La7GaO12 (P1)

La7GaO12 was modelled from In2O3 (Pbcn) by replacing In by La, then replacing 12.5% of the La by Ga in an ordered pattern.

How was it computed?
PBEsol: plane-wave DFT (our DFT code), gave the structure
HSE06: hybrid DFT (VASP), at the PBEsol geometry
SevenNet-l3i5: machine-learned potential, relaxed for itself

Computing times, on virtual CPUs of a shared Intel Xeon server
Method | k-points | One run
PBEsol (our DFT code) | 2×3×3 | 96 s on 1 CPU
r2SCAN (our DFT code) | 2×3×3 | 78 s on 1 CPU
HSE06 (VASP) | 1×2×2 | not given
DSH (our DFT code) | 1×2×2 | 68 s on 1 CPU
SevenNet-l3i5 | n/a | 1.1 s on 1 CPU
One run is the wall time to compute the 20-atom cell from scratch, at fixed geometry with those k-points, plus any analysis of its bands, orbitals and charges, which differs between methods. One run of DSH (our DFT code) leaves out the run for its permittivity.

What does the calculation predict?
Property | PBEsol | HSE06 | SevenNet-l3i5
Band gap (eV) | 3.69 | 5.35 | n/a
Formation energy (eV/atom) | −3.188 | n/a | −3.165
Volume per atom (Å³) | 15.72 | n/a | 16.39
Mean static permittivity | 26.4 | n/a | n/a
Bulk modulus (GPa) | 104 | n/a | 90

In PBEsol the gap is indirect; the valence edge is mainly O p.

What is known of its stability?
At 0 K, PBEsol finds no imaginary vibration at the zone centre, though SevenNet-l3i5 finds a vibration that is very soft or unstable.

Where are the atoms?
The crystal is triclinic (P1). Its primitive cell in POSCAR format:
La7GaO12
1.0
8.9969 -0.066 0.1616
-0.0464 5.8996 -0.0336
0.1124 -0.0337 5.9274
O Ga La
12 1 7
Direct
0.0438 0.9892 0.2165
0.0417 0.0668 0.7539
0.4859 0.5334 0.7704
0.4813 0.4672 0.2731
0.1511 0.4332 0.2851
0.8623 0.6444 0.593
0.3311 0.1055 0.9428
0.6629 0.8717 0.1047
0.661 0.1298 0.607
0.3613 0.8975 0.4302
0.8264 0.3903 0.1185
0.1527 0.5081 0.8284
0.1347 0.2236 0.0125
0.8902 0.741 0.9884
0.3438 0.2736 0.5488
0.6104 0.7524 0.4882
0.6014 0.2388 0.9943
0.3449 0.7097 0.0485
0.8925 0.2604 0.4716
0.1206 0.7632 0.524